Orthorhombic Cs4TlBi3 from first principles

The starting structure is a calculated one from the Alexandria database (agm006107346).

r2SCAN: meta-GGA DFT (VASP), gave the structure
PBEsol: plane-wave DFT (VASP), relaxed for itself
PET-MAD-S 1.6: machine-learned potential, relaxed for itself
SG4: plane-wave DFT (VASP), at the r2SCAN geometry

Computing times, on virtual CPUs of a shared Intel Xeon server
Method | k-points | One run
r2SCAN (VASP) | 8×7×3 | not given
r2SCAN (GPAW) | 8×7×3 | 5.3 min on 8 CPUs
PBEsol (VASP) | 8×7×3 | not given
SG4 (VASP) | 8×7×3 | not given
HSE06 (VASP) | 5×4×2 | not given
PET-MAD-S 1.6 | n/a | under 1 s on 1 CPU
One run is the wall time to compute the 8-atom cell from scratch, at fixed geometry with those k-points, plus any analysis of its bands, orbitals and charges, which differs between methods.

SG4 is a GGA for solids, built on the semiclassical atom's expansion to fourth order. The density of states is a broadened average over interpolated bands, and can be 20% or more from the value at the Fermi level itself.

Formation energy (eV/atom): r2SCAN gives −0.463, PBEsol gives −0.341, PET-MAD-S 1.6 gives −0.491
Volume per atom (Å³): r2SCAN gives 52.12, PBEsol gives 49.54, PET-MAD-S 1.6 gives 51.59
Density of states at E_F (states/eV per atom): r2SCAN gives 0.26, PBEsol gives 0.34, SG4 gives 0.35

It has no band gap in r2SCAN, and the states at the Fermi level are mainly Bi p.

At 0 K, PET-MAD-S 1.6 finds a vibration that is very soft or unstable.

{"space_group": "Pmm2 (No. 25)", "abc_angstrom": [4.854, 6.071, 14.15], "angles": [90, 90, 90], "sites": [["Cs", "1a", 0, 0, 0.0012], ["Cs", "1b", 0, 0.5, 0.4789], ["Cs", "1c", 0.5, 0, 0.2674], ["Cs", "1d", 0.5, 0.5, 0.7722], ["Tl", "1a", 0, 0, 0.7001], ["Bi", "1b", 0, 0.5, 0.1941], ["Bi", "1c", 0.5, 0, 0.566], ["Bi", "1d", 0.5, 0.5, 0.0629]]}